Relaxed structures: Hf4Nb4Mo

A uniaxial stress strained Hf4Nb4Mo along [100]. Positive strain is tensile. Indices refer to the conventional cell of the ordered crystal (I4/mmm). The atoms and the rest of the lattice relaxed, so that the only stress is the imposed one.

Hf4Nb4Mo (I4/mmm), -2.4% uniaxial strain along [100], relaxed in r2SCAN (VASP):
{"group": "Immm", "cell": {"a": 3.367, "b": 9.969, "c": 10.312}, "sites": [["Hf", "8l", 0, 0.3421, 0.3431], ["Mo", "2a", 0, 0, 0], ["Nb", "4g", 0, 0.345, 0], ["Nb", "4i", 0, 0, 0.3443]]}

Hf4Nb4Mo (I4/mmm), -2.4% uniaxial strain along [100], relaxed in PBEsol (GPAW):
{"group": "Immm", "cell": {"a": 3.334, "b": 9.881, "c": 10.221}, "sites": [["Hf", "8l", 0, 0.3412, 0.3422], ["Mo", "2a", 0, 0, 0], ["Nb", "4g", 0, 0.3442, 0], ["Nb", "4i", 0, 0, 0.344]]}

Hf4Nb4Mo (I4/mmm), -1.2% uniaxial strain along [100], relaxed in r2SCAN (VASP):
{"group": "Immm", "cell": {"a": 3.356, "b": 10.092, "c": 10.264}, "sites": [["Hf", "8l", 0, 0.3426, 0.3431], ["Mo", "2a", 0, 0, 0], ["Nb", "4g", 0, 0.345, 0], ["Nb", "4i", 0, 0, 0.3448]]}

Hf4Nb4Mo (I4/mmm), -1.2% uniaxial strain along [100], relaxed in PBEsol (GPAW):
{"group": "Immm", "cell": {"a": 3.321, "b": 10.002, "c": 10.175}, "sites": [["Hf", "8l", 0, 0.3416, 0.3422], ["Mo", "2a", 0, 0, 0], ["Nb", "4g", 0, 0.3445, 0], ["Nb", "4i", 0, 0, 0.3444]]}

Hf4Nb4Mo (I4/mmm), +1.2% uniaxial strain along [100], relaxed in r2SCAN (VASP):
{"group": "Immm", "cell": {"a": 3.338, "b": 10.163, "c": 10.337}, "sites": [["Hf", "8l", 0, 0.343, 0.3434], ["Mo", "2a", 0, 0, 0], ["Nb", "4g", 0, 0.3453, 0], ["Nb", "4i", 0, 0, 0.3454]]}

Hf4Nb4Mo (I4/mmm), +1.2% uniaxial strain along [100], relaxed in PBEsol (GPAW):
{"group": "Immm", "cell": {"a": 3.302, "b": 10.076, "c": 10.245}, "sites": [["Hf", "8l", 0, 0.342, 0.3424], ["Mo", "2a", 0, 0, 0], ["Nb", "4g", 0, 0.3448, 0], ["Nb", "4i", 0, 0, 0.345]]}

Hf4Nb4Mo (I4/mmm), +2.4% uniaxial strain along [100], relaxed in r2SCAN (VASP):
{"group": "Immm", "cell": {"a": 3.33, "b": 10.116, "c": 10.46}, "sites": [["Hf", "8l", 0, 0.3429, 0.3438], ["Mo", "2a", 0, 0, 0], ["Nb", "4g", 0, 0.3452, 0], ["Nb", "4i", 0, 0, 0.3458]]}

Hf4Nb4Mo (I4/mmm), +2.4% uniaxial strain along [100], relaxed in PBEsol (GPAW):
{"group": "Immm", "cell": {"a": 3.294, "b": 10.03, "c": 10.367}, "sites": [["Hf", "8l", 0, 0.3419, 0.3428], ["Mo", "2a", 0, 0, 0], ["Nb", "4g", 0, 0.3447, 0], ["Nb", "4i", 0, 0, 0.3455]]}

Hf4Nb4Mo (I4/mmm), +2.4% uniaxial strain along [100], other dimensions held, relaxed in r2SCAN (VASP):
{"group": "Immm", "cell": {"a": 3.347, "b": 10.214, "c": 10.46}, "sites": [["Hf", "8l", 0, 0.3434, 0.3441], ["Mo", "2a", 0, 0, 0], ["Nb", "4g", 0, 0.3458, 0], ["Nb", "4i", 0, 0, 0.3462]]}

Hf4Nb4Mo (I4/mmm), +2.4% uniaxial strain along [100], other dimensions held, relaxed in PBEsol (GPAW):
{"group": "Immm", "cell": {"a": 3.311, "b": 10.124, "c": 10.367}, "sites": [["Hf", "8l", 0, 0.3423, 0.343], ["Mo", "2a", 0, 0, 0], ["Nb", "4g", 0, 0.3452, 0], ["Nb", "4i", 0, 0, 0.3458]]}
